Relaxed structures: BaPd5

In BaPd5, one Ba atom in 6 was replaced by K or Cs. All runs used one cell of 36 atoms, in which the atoms and the lattice relaxed.

K substituting for Ba in BaPd5 (P6/mmm), 1 in 6, relaxed in r2SCAN (VASP):
{"group": "P6/mmm", "cell": {"a": 9.576, "c": 8.727}, "sites": [["Ba", "1b", 0, 0, 0.5], ["Ba", "2c", "1/3", "2/3", 0], ["Ba", "2d", "1/3", "2/3", 0.5], ["K", "1a", 0, 0, 0], ["Pd", "6i", 0, 0.5, 0.248], ["Pd", "6j", 0, 0.3299, 0], ["Pd", "6k", 0, 0.3347, 0.5], ["Pd", "12o", 0.1666, 0.3333, 0.2503]]}

K substituting for Ba in BaPd5 (P6/mmm), 1 in 6, relaxed in PBEsol (VASP):
{"group": "P6/mmm", "cell": {"a": 9.44, "c": 8.665}, "sites": [["Ba", "1b", 0, 0, 0.5], ["Ba", "2c", "1/3", "2/3", 0], ["Ba", "2d", "1/3", "2/3", 0.5], ["K", "1a", 0, 0, 0], ["Pd", "6i", 0, 0.5, 0.2489], ["Pd", "6j", 0, 0.3313, 0], ["Pd", "6k", 0, 0.3341, 0.5], ["Pd", "12o", 0.1667, 0.3334, 0.2501]]}

Cs substituting for Ba in BaPd5 (P6/mmm), 1 in 6, relaxed in r2SCAN (VASP):
{"group": "P6/mmm", "cell": {"a": 9.634, "c": 8.715}, "sites": [["Ba", "1b", 0, 0, 0.5], ["Ba", "2c", "1/3", "2/3", 0], ["Ba", "2d", "1/3", "2/3", 0.5], ["Cs", "1a", 0, 0, 0], ["Pd", "6i", 0, 0.5, 0.2526], ["Pd", "6j", 0, 0.3379, 0], ["Pd", "6k", 0, 0.3309, 0.5], ["Pd", "12o", 0.1683, 0.3366, 0.2497]]}

Cs substituting for Ba in BaPd5 (P6/mmm), 1 in 6, relaxed in PBEsol (VASP):
{"group": "P6/mmm", "cell": {"a": 9.486, "c": 8.657}, "sites": [["Ba", "1b", 0, 0, 0.5], ["Ba", "2c", "1/3", "2/3", 0], ["Ba", "2d", "1/3", "2/3", 0.5], ["Cs", "1a", 0, 0, 0], ["Pd", "6i", 0, 0.5, 0.2518], ["Pd", "6j", 0, 0.3365, 0], ["Pd", "6k", 0, 0.3315, 0.5], ["Pd", "12o", 0.168, 0.336, 0.2499]]}
